Relaxed structures: In2GaN3

One point defect at a time was put into In2GaN3: Ga vacancy (site 1 of 2); Ga vacancy (site 2 of 2); In vacancy (site 1 of 2). The perfect cell has 24 atoms. Its lattice was held, and the atoms relaxed.

In2GaN3 (R3), relaxed in r2SCAN:
{"group": "R3", "cell": {"a": 5.927, "c": 16.677}, "sites": [["Ga", "3a", 0, 0, 0.1697], ["Ga", "3a", 0, 0, 0.833], ["In", "3a", 0, 0, 0.4993], ["In", "9b", 0.0056, 0.3387, 0.6672], ["N", "3a", 0, 0, 0.2876], ["N", "3a", 0, 0, 0.6262], ["N", "3a", 0, 0, 0.9494], ["N", "9b", 0.0271, 0.336, 0.7978]]}

In2GaN3 (R3), relaxed in PBEsol:
{"group": "R3", "cell": {"a": 5.914, "c": 16.659}, "sites": [["Ga", "3a", 0, 0, 0.1696], ["Ga", "3a", 0, 0, 0.8329], ["In", "3a", 0, 0, 0.4993], ["In", "9b", 0.0055, 0.3388, 0.6673], ["N", "3a", 0, 0, 0.2876], ["N", "3a", 0, 0, 0.6262], ["N", "3a", 0, 0, 0.9494], ["N", "9b", 0.0266, 0.336, 0.7977]]}

A neutral Ga vacancy (site 1 of 2) in In2GaN3 (R3), 24-atom cell, spin-polarized, relaxed in r2SCAN:
23
Lattice="2.9635 -5.1329 0 5.927 0 0 -2.9635 -1.711 11.118" pbc="T T T"
N 2.963 -1.711 0.583
N 5.927 -3.422 0.719
N 2.963 -5.133 0.76
Ga 5.927 -3.422 2.629
In 2.963 -1.711 2.66
N 5.295 -5.008 3.49
N 1.69 -3.177 3.49
N 4.87 -2.081 3.49
In 4.971 -5.108 5.595
In 1.939 -3.407 5.595
In 4.945 -1.751 5.595
N 2.963 -5.133 6.198
N 0 -3.422 6.443
N 2.963 -1.711 6.365
In 2.963 -5.133 8.337
Ga 2.963 -1.711 8.309
Ga 0 -3.422 8.366
N 5.079 -5.145 8.913
N 1.916 -3.295 8.913
N -1.068 -1.826 8.913
In 1.925 -6.836 11.091
In 4.958 -5.181 11.091
In 2.008 -3.381 11.091

A neutral Ga vacancy (site 1 of 2) in In2GaN3 (R3), 24-atom cell, spin-polarized, relaxed in PBEsol:
23
Lattice="2.9572 -5.122 0 5.9143 0 0 -2.9572 -1.7073 11.1061" pbc="T T T"
N 2.957 -1.707 0.608
N 2.957 -5.122 0.656
N 5.914 -3.415 0.741
Ga 5.914 -3.415 2.666
In 2.957 -1.707 2.694
N 5.263 -5.001 3.489
N 1.7 -3.185 3.489
N 4.866 -2.058 3.489
In 4.963 -5.099 5.568
In 1.934 -3.396 5.568
In 4.931 -1.749 5.568
N 2.957 -5.122 6.194
N 0 -3.415 6.44
N 2.957 -1.707 6.369
In 2.957 -5.122 8.316
Ga 2.957 -1.707 8.306
Ga 0 -3.415 8.355
N 5.064 -5.132 8.911
N 1.912 -3.292 8.911
N -1.062 -1.82 8.911
In 1.953 -6.819 11.079
In 4.93 -5.143 11.079
In 1.989 -3.403 11.079

A neutral Ga vacancy (site 2 of 2) in In2GaN3 (R3), 24-atom cell, spin-polarized, relaxed in r2SCAN:
23
Lattice="2.9635 -5.1329 0 5.927 0 0 -2.9635 -1.711 11.118" pbc="T T T"
N 2.963 -1.711 0.698
N 2.963 -5.133 0.846
Ga 2.963 -5.133 2.744
In 2.963 -1.711 2.78
N 4.686 -5.316 3.552
N 2.261 -3.55 3.552
N 4.907 -1.4 3.552
In 4.91 -5.116 5.668
In 1.976 -3.456 5.668
In -0.959 -1.694 5.668
N 2.963 -1.711 6.325
N 0 -3.422 6.356
N 2.963 -5.133 6.457
Ga 0 -3.422 8.304
Ga 2.963 -1.711 8.266
In 2.963 -5.133 8.617
N 5.202 -5.141 8.882
N 1.851 -3.19 8.882
N -1.126 -1.935 8.882
In -0.895 -5.156 11.047
N 2.963 -5.133 10.971
In 1.949 -3.33 11.047
In -1.054 -1.78 11.047

A neutral Ga vacancy (site 2 of 2) in In2GaN3 (R3), 24-atom cell, spin-polarized, relaxed in PBEsol:
23
Lattice="2.9572 -5.122 0 5.9143 0 0 -2.9572 -1.7073 11.1061" pbc="T T T"
N 2.957 -1.707 0.709
N 2.957 -5.122 0.856
Ga 2.957 -5.122 2.772
In 2.957 -1.707 2.8
N 4.69 -5.292 3.542
N 2.238 -3.537 3.542
N 4.901 -1.416 3.542
In 4.9 -5.106 5.629
In 1.972 -3.448 5.629
In -0.957 -1.691 5.629
N 2.957 -1.707 6.324
N 0 -3.415 6.352
N 2.957 -5.122 6.453
Ga 0 -3.415 8.291
Ga 2.957 -1.707 8.256
In 2.957 -5.122 8.6
N 5.191 -5.13 8.882
N 1.847 -3.184 8.882
N -1.123 -1.931 8.882
N 2.957 -5.122 10.932
In -0.888 -5.146 11.048
In 1.943 -3.318 11.048
In -1.055 -1.78 11.048

A neutral In vacancy (site 1 of 2) in In2GaN3 (R3), 24-atom cell, spin-polarized, relaxed in r2SCAN:
23
Lattice="2.9635 -5.1329 0 5.927 0 0 -2.9635 -1.711 11.118" pbc="T T T"
N 5.927 -3.422 0.747
N 2.963 -1.711 0.695
N 2.963 -5.133 0.854
Ga 5.927 -3.422 2.727
Ga 2.963 -5.133 2.782
In 2.963 -1.711 2.797
N 4.873 -4.99 3.38
N 1.885 -3.55 3.38
N 5.096 -1.726 3.38
In 4.966 -5.103 5.562
In 1.936 -3.414 5.562
In 4.952 -1.749 5.562
N 2.963 -5.133 6.136
N 2.963 -1.711 6.292
N 0 -3.422 6.381
Ga 2.963 -1.711 8.226
Ga 0 -3.422 8.292
N 5.462 -5.148 9.01
N 1.728 -2.962 9.01
N -1.262 -2.156 9.01
In 4.954 -5.16 11.095
In 1.991 -3.396 11.095
In -1.018 -1.711 11.095

A neutral In vacancy (site 1 of 2) in In2GaN3 (R3), 24-atom cell, spin-polarized, relaxed in PBEsol:
23
Lattice="2.9572 -5.122 0 5.9143 0 0 -2.9572 -1.7073 11.1061" pbc="T T T"
N 5.914 -3.415 0.741
N 2.957 -1.707 0.701
N 2.957 -5.122 0.854
Ga 5.914 -3.415 2.722
Ga 2.957 -5.122 2.782
In 2.957 -1.707 2.799
N 4.865 -4.981 3.375
N 1.881 -3.54 3.375
N 5.082 -1.723 3.375
In 4.943 -5.093 5.56
In 1.939 -3.417 5.56
In -0.968 -1.735 5.56
N 2.957 -5.122 6.14
N 2.957 -1.707 6.283
N 0 -3.415 6.37
Ga 2.957 -1.707 8.223
Ga 0 -3.415 8.289
N 5.46 -5.137 9.006
N 1.719 -2.947 9.006
N -1.265 -2.16 9.006
In 4.946 -5.149 11.067
In 1.986 -3.386 11.067
In -1.018 -1.709 11.067
